Relaxed structures: NiCu5

Films of NiCu5 with (110) faces were cut to different thicknesses. Each has the bulk's composition, and bare surfaces. Indices refer to the conventional cell of the ordered crystal (P4/mmm). On the cubic axes of the simpler crystal in which Ni and Cu aren't told apart, (110) is of the type {100}. The in-plane lattice was held at the bulk's, and all atoms relaxed.

The (110) surface of NiCu5 (P4/mmm), 3.6 Å film, relaxed in PBEsol (Quantum ESPRESSO):
12
Lattice="10.6045 0 0 0 3.5419 0 0 0 14.7752" pbc="T T F"
Cu 1.789 0 6.538
Cu 8.816 0 6.538
Cu 0 1.771 6.534
Cu 3.562 1.771 6.516
Cu 7.042 1.771 6.516
Ni 5.302 0 6.602
Cu 0 0 8.242
Cu 1.789 1.771 8.238
Ni 5.302 1.771 8.173
Cu 8.816 1.771 8.238
Cu 3.562 0 8.259
Cu 7.042 0 8.259

The (110) surface of NiCu5 (P4/mmm), 5.3 Å film, relaxed in PBEsol (Quantum ESPRESSO):
18
Lattice="10.6045 0 0 0 3.5419 0 0 0 16.5505" pbc="T T F"
Cu 1.789 0 6.523
Cu 8.815 0 6.523
Cu 0 1.771 6.538
Cu 3.583 1.771 6.522
Cu 7.022 1.771 6.522
Ni 5.302 0 6.605
Cu 0 0 8.275
Cu 3.546 0 8.275
Cu 7.058 0 8.275
Cu 1.791 1.771 8.275
Ni 5.302 1.771 8.275
Cu 8.814 1.771 8.275
Ni 5.302 0 9.945
Cu 1.789 0 10.027
Cu 8.815 0 10.027
Cu 0 1.771 10.012
Cu 3.583 1.771 10.028
Cu 7.022 1.771 10.028

The (110) surface of NiCu5 (P4/mmm), 7.1 Å film, relaxed in PBEsol (Quantum ESPRESSO):
24
Lattice="10.6045 0 0 0 3.5419 0 0 0 18.3257" pbc="T T F"
Cu 1.798 0 6.514
Cu 8.806 0 6.514
Cu 0 1.771 6.511
Cu 3.58 1.771 6.527
Cu 7.025 1.771 6.527
Ni 5.302 0 6.617
Cu 0 0 8.255
Cu 3.554 0 8.277
Cu 7.051 0 8.277
Cu 1.777 1.771 8.253
Ni 5.302 1.771 8.269
Cu 8.827 1.771 8.253
Cu 3.554 1.771 10.049
Cu 7.051 1.771 10.049
Cu 1.777 0 10.073
Ni 5.302 0 10.057
Cu 8.827 0 10.073
Cu 0 1.771 10.071
Ni 5.302 1.771 11.708
Cu 0 0 11.814
Cu 3.58 0 11.798
Cu 7.025 0 11.798
Cu 1.798 1.771 11.812
Cu 8.806 1.771 11.812
